Relaxed structures: ZnS

In ZnS, one S atom in 18 (site 2 of 3) was replaced by Cl or As. All runs used one cell of 36 atoms, in which the atoms and the lattice relaxed.

Cl substituting for S (site 2 of 3) in ZnS (P63mc), 1 in 18, relaxed in PBE:
{"group": "P31m", "cell": {"a": 6.714, "c": 19.046}, "sites": [["Cl", "1a", 0, 0, 0.7904], ["S", "1a", 0, 0, 0.4576], ["S", "2b", "1/3", "2/3", 0.4569], ["S", "2b", "1/3", "2/3", 0.7902], ["S", "3c", 0, 0.3333, 0.1268], ["S", "3c", 0, 0.3361, 0.6233], ["S", "3c", 0, 0.6668, 0.292], ["S", "3c", 0, 0.6678, 0.9604], ["Zn", "1a", 0, 0, 0.3326], ["Zn", "1a", 0, 0, 0.6528], ["Zn", "2b", "1/3", "2/3", 0.3322], ["Zn", "2b", "1/3", "2/3", 0.6646], ["Zn", "3c", 0, 0.3345, 0.4972], ["Zn", "3c", 0, 0.3348, 0.0032], ["Zn", "3c", 0, 0.6403, 0.8385], ["Zn", "3c", 0, 0.6667, 0.1681]]}

As substituting for S (site 2 of 3) in ZnS (P63mc), 1 in 18, relaxed in PBE:
{"group": "P31m", "cell": {"a": 6.669, "c": 19.01}, "sites": [["As", "1a", 0, 0, 0.7891], ["S", "1a", 0, 0, 0.4575], ["S", "2b", "1/3", "2/3", 0.4564], ["S", "2b", "1/3", "2/3", 0.7915], ["S", "3c", 0, 0.3331, 0.1263], ["S", "3c", 0, 0.3365, 0.6224], ["S", "3c", 0, 0.6642, 0.9605], ["S", "3c", 0, 0.667, 0.2915], ["Zn", "1a", 0, 0, 0.3335], ["Zn", "1a", 0, 0, 0.6631], ["Zn", "2b", "1/3", "2/3", 0.3326], ["Zn", "2b", "1/3", "2/3", 0.6654], ["Zn", "3c", 0, 0.3316, 0.0021], ["Zn", "3c", 0, 0.335, 0.4984], ["Zn", "3c", 0, 0.6625, 0.8362], ["Zn", "3c", 0, 0.6667, 0.1676]]}
